Relaxed structures: Ga3S4

In Ga3S4, one Ga atom in 12 (4-fold site) was replaced by Zn or Cd. All runs used one cell of 28 atoms, in which the atoms and the lattice relaxed.

Ga3S4 (I41/amd), relaxed in r2SCAN (VASP):
{"group": "I4_1/amd", "origin": 2, "cell": {"a": 7.214, "c": 10.254}, "sites": [["Ga", "4a", 0, 0.25, 0.875], ["Ga", "8d", 0, 0, 0.5], ["S", "16h", 0, 0.0115, 0.2566]]}

Zn substituting for Ga (4-fold site) in Ga3S4 (I41/amd), 1 in 12, relaxed in r2SCAN (VASP):
{"group": "P-4m2", "cell": {"a": 7.188, "c": 10.246}, "sites": [["Ga", "1c", 0.5, 0.5, 0.5], ["Ga", "2g", 0, 0.5, 0.2483], ["Ga", "4j", 0, 0.2488, 0.6274], ["Ga", "4k", 0.2445, 0.5, 0.8756], ["S", "4j", 0, 0.239, 0.3821], ["S", "4j", 0, 0.264, 0.8662], ["S", "4k", 0.2391, 0.5, 0.6309], ["S", "4k", 0.2638, 0.5, 0.1178], ["Zn", "1a", 0, 0, 0]]}

Zn substituting for Ga (4-fold site) in Ga3S4 (I41/amd), 1 in 12, relaxed in PBEsol (VASP):
{"group": "P-4m2", "cell": {"a": 7.162, "c": 10.205}, "sites": [["Ga", "1c", 0.5, 0.5, 0.5], ["Ga", "2g", 0, 0.5, 0.2482], ["Ga", "4j", 0, 0.2485, 0.6277], ["Ga", "4k", 0.2446, 0.5, 0.8758], ["S", "4j", 0, 0.2387, 0.3828], ["S", "4j", 0, 0.2636, 0.8664], ["S", "4k", 0.2386, 0.5, 0.6314], ["S", "4k", 0.2646, 0.5, 0.1177], ["Zn", "1a", 0, 0, 0]]}

Cd substituting for Ga (4-fold site) in Ga3S4 (I41/amd), 1 in 12, relaxed in r2SCAN (VASP):
{"group": "P-4m2", "cell": {"a": 7.236, "c": 10.344}, "sites": [["Cd", "1a", 0, 0, 0], ["Ga", "1c", 0.5, 0.5, 0.5], ["Ga", "2g", 0, 0.5, 0.2485], ["Ga", "4j", 0, 0.2506, 0.6223], ["Ga", "4k", 0.2486, 0.5, 0.87], ["S", "4j", 0, 0.2378, 0.3811], ["S", "4j", 0, 0.2748, 0.8561], ["S", "4k", 0.241, 0.5, 0.6276], ["S", "4k", 0.2621, 0.5, 0.1159]]}

Cd substituting for Ga (4-fold site) in Ga3S4 (I41/amd), 1 in 12, relaxed in PBEsol (VASP):
{"group": "P-4m2", "cell": {"a": 7.206, "c": 10.302}, "sites": [["Cd", "1a", 0, 0, 0], ["Ga", "1c", 0.5, 0.5, 0.5], ["Ga", "2g", 0, 0.5, 0.2485], ["Ga", "4j", 0, 0.2507, 0.6222], ["Ga", "4k", 0.2486, 0.5, 0.871], ["S", "4j", 0, 0.2372, 0.3814], ["S", "4j", 0, 0.2744, 0.8566], ["S", "4k", 0.2404, 0.5, 0.6285], ["S", "4k", 0.2628, 0.5, 0.1156]]}
